Relaxed structures: KSrBr3

In KSrBr3, one Br atom in 18 (next to 2 K and 2 Sr) was replaced by Cl or Se. All runs used one cell of 30 atoms, in which the atoms and the lattice relaxed.

Cl substituting for Br (next to 2 K and 2 Sr) in KSrBr3 (Cmcm), 1 in 18, relaxed in HSE06:
{"group": "Amm2", "cell": {"a": 11.03, "b": 13.396, "c": 14.648}, "sites": [["Br", "2b", 0.5, 0, 0.4084], ["Br", "4c", 0.1864, 0, 0.9695], ["Br", "4c", 0.3132, 0, 0.6985], ["Br", "4d", 0, 0.1664, 0.7503], ["Br", "4e", 0.5, 0.1655, 0.9187], ["Br", "8f", 0.186, 0.1659, 0.4681], ["Br", "8f", 0.3092, 0.1673, 0.1969], ["Cl", "2a", 0, 0, 0.2508], ["K", "2a", 0, 0, 0.587], ["K", "2b", 0.5, 0, 0.0841], ["K", "4d", 0, 0.1629, 0.0914], ["K", "4e", 0.5, 0.1637, 0.5773], ["Sr", "4c", 0.2417, 0, 0.3304], ["Sr", "8f", 0.2502, 0.1666, 0.8342]]}

Cl substituting for Br (next to 2 K and 2 Sr) in KSrBr3 (Cmcm), 1 in 18, relaxed in PBEsol:
{"group": "Amm2", "cell": {"a": 10.875, "b": 13.17, "c": 14.288}, "sites": [["Br", "2b", 0.5, 0, 0.4071], ["Br", "4c", 0.1867, 0, 0.9723], ["Br", "4c", 0.3127, 0, 0.6958], ["Br", "4d", 0, 0.1664, 0.7505], ["Br", "4e", 0.5, 0.1648, 0.9194], ["Br", "8f", 0.1864, 0.1658, 0.4709], ["Br", "8f", 0.3091, 0.1676, 0.1943], ["Cl", "2a", 0, 0, 0.2496], ["K", "2a", 0, 0, 0.5862], ["K", "2b", 0.5, 0, 0.0863], ["K", "4d", 0, 0.1634, 0.0899], ["K", "4e", 0.5, 0.1635, 0.5782], ["Sr", "4c", 0.2413, 0, 0.3301], ["Sr", "8f", 0.2504, 0.1666, 0.8344]]}

Cl substituting for Br (next to 2 K and 2 Sr) in KSrBr3 (Cmcm), 1 in 18, relaxed in r2SCAN:
{"group": "Amm2", "cell": {"a": 10.999, "b": 13.32, "c": 14.434}, "sites": [["Br", "2b", 0.5, 0, 0.4078], ["Br", "4c", 0.1862, 0, 0.9721], ["Br", "4c", 0.3132, 0, 0.6959], ["Br", "4d", 0, 0.1665, 0.7507], ["Br", "4e", 0.5, 0.1653, 0.9188], ["Br", "8f", 0.1856, 0.1659, 0.4707], ["Br", "8f", 0.3098, 0.1675, 0.1944], ["Cl", "2a", 0, 0, 0.2501], ["K", "2a", 0, 0, 0.586], ["K", "2b", 0.5, 0, 0.0858], ["K", "4d", 0, 0.1633, 0.0897], ["K", "4e", 0.5, 0.1638, 0.5787], ["Sr", "4c", 0.2416, 0, 0.3303], ["Sr", "8f", 0.2503, 0.1666, 0.8343]]}

Se substituting for Br (next to 2 K and 2 Sr) in KSrBr3 (Cmcm), 1 in 18, spin-polarized, relaxed in HSE06:
{"group": "Amm2", "cell": {"a": 11.181, "b": 13.355, "c": 14.701}, "sites": [["Br", "2b", 0.5, 0, 0.4236], ["Br", "4c", 0.1865, 0, 0.9659], ["Br", "4c", 0.3113, 0, 0.697], ["Br", "4d", 0, 0.1727, 0.7486], ["Br", "4e", 0.5, 0.1664, 0.9143], ["Br", "8f", 0.1882, 0.1692, 0.4694], ["Br", "8f", 0.3143, 0.1651, 0.199], ["K", "2a", 0, 0, 0.5842], ["K", "2b", 0.5, 0, 0.0794], ["K", "4d", 0, 0.1631, 0.081], ["K", "4e", 0.5, 0.1696, 0.5824], ["Se", "2a", 0, 0, 0.2599], ["Sr", "4c", 0.2547, 0, 0.3371], ["Sr", "8f", 0.2502, 0.1671, 0.8318]]}

Se substituting for Br (next to 2 K and 2 Sr) in KSrBr3 (Cmcm), 1 in 18, spin-polarized, relaxed in PBEsol:
{"group": "Amm2", "cell": {"a": 11.035, "b": 13.12, "c": 14.31}, "sites": [["Br", "2b", 0.5, 0, 0.4244], ["Br", "4c", 0.1878, 0, 0.9686], ["Br", "4c", 0.3104, 0, 0.6936], ["Br", "4d", 0, 0.1738, 0.7486], ["Br", "4e", 0.5, 0.167, 0.9132], ["Br", "8f", 0.1885, 0.1695, 0.4725], ["Br", "8f", 0.3133, 0.1645, 0.1957], ["K", "2a", 0, 0, 0.5821], ["K", "2b", 0.5, 0, 0.0797], ["K", "4d", 0, 0.1616, 0.0809], ["K", "4e", 0.5, 0.1698, 0.584], ["Se", "2a", 0, 0, 0.2622], ["Sr", "4c", 0.2548, 0, 0.3375], ["Sr", "8f", 0.25, 0.1673, 0.8315]]}

Se substituting for Br (next to 2 K and 2 Sr) in KSrBr3 (Cmcm), 1 in 18, spin-polarized, relaxed in r2SCAN:
{"group": "Amm2", "cell": {"a": 11.157, "b": 13.278, "c": 14.466}, "sites": [["Br", "2b", 0.5, 0, 0.4235], ["Br", "4c", 0.187, 0, 0.9685], ["Br", "4c", 0.3117, 0, 0.6941], ["Br", "4d", 0, 0.1726, 0.7489], ["Br", "4e", 0.5, 0.1667, 0.9136], ["Br", "8f", 0.1881, 0.1693, 0.4722], ["Br", "8f", 0.3142, 0.1649, 0.1961], ["K", "2a", 0, 0, 0.5822], ["K", "2b", 0.5, 0, 0.0803], ["K", "4d", 0, 0.1628, 0.0804], ["K", "4e", 0.5, 0.1696, 0.5839], ["Se", "2a", 0, 0, 0.2609], ["Sr", "4c", 0.2548, 0, 0.3372], ["Sr", "8f", 0.2501, 0.1671, 0.8316]]}
